Relaxed structures: CsAu

In CsAu, every Cs atom was replaced by Na or K. Each began in the structure of CsAu, and the atoms and the lattice relaxed within its symmetry.

CsAu (Cmcm), relaxed in r2SCAN (VASP):
{"group": "Cmcm", "cell": {"a": 5.058, "b": 12.706, "c": 5.008}, "sites": [["Au", "4c", 0, 0.4395, 0.25], ["Cs", "4c", 0, 0.1415, 0.25]]}

CsAu (Cmcm), relaxed in PBEsol (Quantum ESPRESSO):
{"group": "Cmcm", "cell": {"a": 4.978, "b": 12.262, "c": 4.932}, "sites": [["Au", "4c", 0, 0.4452, 0.25], ["Cs", "4c", 0, 0.144, 0.25]]}

CsAu (Cmcm), relaxed in vdW-DF-cx (SIESTA):
{"group": "Cmcm", "cell": {"a": 4.815, "b": 12.526, "c": 4.928}, "sites": [["Au", "4c", 0, 0.4363, 0.75], ["Cs", "4c", 0, 0.1442, 0.75]]}

NaAu (Cmcm), unstable to distortion according to a learned potential, relaxed in r2SCAN (VASP):
{"group": "Cmcm", "cell": {"a": 2.848, "b": 11.274, "c": 5.002}, "sites": [["Au", "4c", 0, 0.4214, 0.75], ["Na", "4c", 0, 0.1584, 0.75]]}

NaAu (Cmcm), unstable to distortion according to a learned potential, relaxed in PBEsol (Quantum ESPRESSO):
{"group": "Cmcm", "cell": {"a": 2.822, "b": 11.332, "c": 4.934}, "sites": [["Au", "4c", 0, 0.4283, 0.75], ["Na", "4c", 0, 0.1634, 0.75]]}

NaAu (Cmcm), unstable to distortion according to a learned potential, relaxed in SOGGA11 (VASP):
{"group": "Cmcm", "cell": {"a": 2.869, "b": 12.069, "c": 5.057}, "sites": [["Au", "4c", 0, 0.4365, 0.75], ["Na", "4c", 0, 0.1676, 0.75]]}

NaAu (Cmcm), unstable to distortion according to a learned potential, relaxed in vdW-DF-cx (SIESTA):
{"group": "Cmcm", "cell": {"a": 2.88, "b": 11.351, "c": 5.01}, "sites": [["Au", "4c", 0, 0.4239, 0.75], ["Na", "4c", 0, 0.1594, 0.75]]}

KAu (Cmcm), relaxed in r2SCAN (VASP):
{"group": "Cmcm", "cell": {"a": 4.557, "b": 11.918, "c": 4.757}, "sites": [["Au", "4c", 0, 0.4313, 0.75], ["K", "4c", 0, 0.1415, 0.75]]}

KAu (Cmcm), relaxed in PBEsol (Quantum ESPRESSO):
{"group": "Cmcm", "cell": {"a": 4.531, "b": 11.664, "c": 4.712}, "sites": [["Au", "4c", 0, 0.4365, 0.75], ["K", "4c", 0, 0.1439, 0.75]]}

KAu (Cmcm), relaxed in SOGGA11 (VASP):
{"group": "Cmcm", "cell": {"a": 5.093, "b": 12.876, "c": 5.029}, "sites": [["Au", "4c", 0, 0.4575, 0.25], ["K", "4c", 0, 0.1509, 0.25]]}

KAu (Cmcm), relaxed in vdW-DF-cx (SIESTA):
{"group": "Cmcm", "cell": {"a": 4.507, "b": 11.959, "c": 4.756}, "sites": [["Au", "4c", 0, 0.4312, 0.75], ["K", "4c", 0, 0.1436, 0.75]]}
